Trigonal PtNiCuAl3 from first principles

PtNiCuAl3 was derived from CoNiCuAl3 (P3m1; itself made from AlCu by substitution) by replacing Co by Pt.

Method
PBEsol: plane-wave DFT (VASP), gave the structure
MACE-MPA-0: machine-learned potential, relaxed for itself

Computing times, on virtual CPUs of a shared server
Method | k-points | One run
PBEsol (VASP) | 11×11×8 | 2.2 min on 1 CPU
TPSS (VASP) | 11×11×8 | 8.8 min on 2 CPUs
MACE-MPA-0 | n/a | under 1 s on 1 CPU
One run is the wall time to compute the 6-atom cell from scratch, at fixed geometry with those k-points, plus any analysis of its bands, orbitals and charges, which differs between methods.

The properties listed below are for a state with no moment on Ni. The plasma energy is the unscreened one, from the bands' slopes on the Fermi surface, which was sampled on a fine grid of its own, and not on the k-mesh. It is not the plasmon's energy, which is shifted by transitions between bands. Among metals that have been measured, Drude fits to optical data mostly come within 10% of such values for simple and noble metals. They are up to about 40% lower for transition metals and their compounds, and lower still for strongly correlated ones. The mean over directions is a root mean square. Spin-orbit coupling can matter with Pt: in tests on metals with 5d elements, it lowered the plasma energy by 5% typically and 17% at most. The product ρλ of resistivity and mean free path follows from the Fermi surface alone, which was sampled on a fine grid of its own, and not on the k-mesh. It assumes one mean free path λ for all electrons, and gives neither ρ nor λ by itself. The smaller it is, the less resistivity a thin film's or wire's surfaces add. As a guide to real films it is rough: among metals that have been measured, fits to resistivity against thickness match it for some, and are larger for most, at times tenfold. The mean over directions is a harmonic one, and can be far from the value in any one direction: here the values in the basal plane and along c differ by a factor of up to 1.5. Spin-orbit coupling can matter with Pt: in tests on W and Pt, it raised ρλ by 10 to 25%.

Structure
The crystal is trigonal, P3m1 (No. 156), with a = 4.183 Å, c = 5.147 Å. Its sites are Al 1a (0, 0, 0.010), 1c (2/3, 1/3, 0.337), 1b (1/3, 2/3, 0.653); Pt 1c (2/3, 1/3, 0.832); Ni 1a (0, 0, 0.499); Cu 1b (1/3, 2/3, 0.169).

Properties
Property | Method and value
Formation energy (eV/atom) | PBEsol gives −0.654, MACE-MPA-0 gives −0.624
Volume per atom (Å³) | PBEsol gives 13.00, MACE-MPA-0 gives 13.23
Drude plasma energy (mean over directions), in eV | PBEsol gives 5.98
Resistivity times mean free path, ρλ (mean over directions), in 10⁻¹⁶ Ω m² | PBEsol gives 12.2

It has no band gap in PBEsol.

Stability
At 0 K, MACE-MPA-0 finds no imaginary vibration in a supercell of 48 atoms.